Relaxed structures: Zr6NO

One point defect at a time was put into Zr6NO: N vacancy; O vacancy; Zr vacancy. The perfect cell has 32 atoms. Its lattice was held, and the atoms relaxed.

A neutral N vacancy in Zr6NO (P-31c), 32-atom cell, relaxed in r2SCAN:
{"group": "P-3", "cell": {"a": 5.66, "c": 20.911}, "sites": [["N", "1b", 0, 0, 0.5], ["N", "2c", 0, 0, 0.2493], ["O", "2d", "1/3", "2/3", 0.1241], ["O", "2d", "1/3", "2/3", 0.6253], ["Zr", "6g", 0.0046, 0.338, 0.0611], ["Zr", "6g", 0.0108, 0.6797, 0.689], ["Zr", "6g", 0.0109, 0.3312, 0.5617], ["Zr", "6g", 0.0112, 0.6804, 0.1876]]}

A neutral N vacancy in Zr6NO (P-31c), 32-atom cell, relaxed in PBEsol:
{"group": "P-3", "cell": {"a": 5.598, "c": 20.712}, "sites": [["N", "1b", 0, 0, 0.5], ["N", "2c", 0, 0, 0.2491], ["O", "2d", "1/3", "2/3", 0.1239], ["O", "2d", "1/3", "2/3", 0.6253], ["Zr", "6g", 0.0034, 0.3371, 0.0612], ["Zr", "6g", 0.01, 0.6787, 0.689], ["Zr", "6g", 0.0101, 0.3313, 0.5618], ["Zr", "6g", 0.0105, 0.6796, 0.1874]]}

A neutral O vacancy in Zr6NO (P-31c), 32-atom cell, relaxed in r2SCAN:
{"group": "P312", "cell": {"a": 5.66, "c": 20.911}, "sites": [["N", "2g", 0, 0, 0.1249], ["N", "2g", 0, 0, 0.3749], ["O", "1d", "1/3", "2/3", 0.5], ["O", "2i", "2/3", "1/3", 0.2498], ["Zr", "6l", 0.0002, 0.3261, 0.9374], ["Zr", "6l", 0.0109, 0.3312, 0.4365], ["Zr", "6l", 0.3297, 0.0102, 0.1869], ["Zr", "6l", 0.3309, 0.011, 0.6869]]}

A neutral O vacancy in Zr6NO (P-31c), 32-atom cell, relaxed in PBEsol:
{"group": "P312", "cell": {"a": 5.598, "c": 20.712}, "sites": [["N", "2g", 0, 0, 0.1245], ["N", "2g", 0, 0, 0.3748], ["O", "1d", "1/3", "2/3", 0.5], ["O", "2i", "2/3", "1/3", 0.2496], ["Zr", "6l", 0.0002, 0.3272, 0.9374], ["Zr", "6l", 0.0102, 0.3313, 0.4366], ["Zr", "6l", 0.3297, 0.0095, 0.1867], ["Zr", "6l", 0.3312, 0.0102, 0.6871]]}

A neutral Zr vacancy in Zr6NO (P-31c), 32-atom cell, relaxed in r2SCAN:
31
Lattice="5.6602 0 0 -2.8301 4.9019 0 0 0 20.9113" pbc="T T T"
Zr 1.794 3.379 1.312
Zr -1.046 4.865 1.266
O 0.05 3.466 2.639
Zr 0.799 1.681 3.87
Zr -1.88 3.36 3.878
Zr 3.816 0.009 4.01
N 0.02 0.03 5.213
Zr 1.848 0.095 6.473
Zr 4.717 1.619 6.494
Zr 1.979 3.308 6.5
O 2.851 1.655 7.827
Zr 3.828 0.074 9.163
Zr 0.985 1.587 9.158
Zr 3.717 3.302 9.159
N 0.011 0.011 10.452
Zr -0.866 1.626 11.742
Zr 1.868 3.338 11.741
Zr -0.98 4.851 11.742
O 0.005 3.262 13.073
Zr 0.87 1.604 14.414
Zr -1.864 3.311 14.397
Zr 0.984 4.833 14.411
N 2.833 4.866 15.698
Zr 1.84 0.01 16.999
Zr 4.682 1.498 17.018
Zr 1.949 3.246 16.989
O 2.793 1.569 18.308
Zr 0.931 1.514 19.648
Zr 3.72 3.193 19.552
Zr 3.831 0.032 19.694
N 2.907 4.711 20.903

A neutral Zr vacancy in Zr6NO (P-31c), 32-atom cell, relaxed in PBEsol:
31
Lattice="5.5978 0 0 -2.7989 4.8478 0 0 0 20.7121" pbc="T T T"
Zr 1.803 3.379 1.305
Zr -1.012 4.785 1.254
O 0.043 3.374 2.608
Zr 0.791 1.636 3.82
Zr -1.868 3.292 3.807
Zr 0.964 4.836 3.97
N 0.025 0 5.153
Zr 1.836 0.062 6.409
Zr 4.675 1.582 6.432
Zr 1.961 3.243 6.432
O 2.823 1.614 7.747
Zr 3.785 0.051 9.071
Zr 0.974 1.557 9.063
Zr 3.684 3.248 9.066
N -2.786 4.847 10.35
Zr -0.86 1.603 11.631
Zr 1.85 3.29 11.632
Zr -0.965 4.796 11.632
O 0.005 3.227 12.951
Zr 0.863 1.595 14.28
Zr -1.846 3.279 14.264
Zr 0.968 4.79 14.275
N 2.798 4.825 15.553
Zr 1.816 0.026 16.848
Zr 1.911 3.229 16.832
Zr 4.624 1.505 16.858
O 2.752 1.579 18.145
Zr 3.679 3.201 19.364
Zr 3.782 0.072 19.526
Zr 0.914 1.547 19.484
N -2.732 4.739 20.71
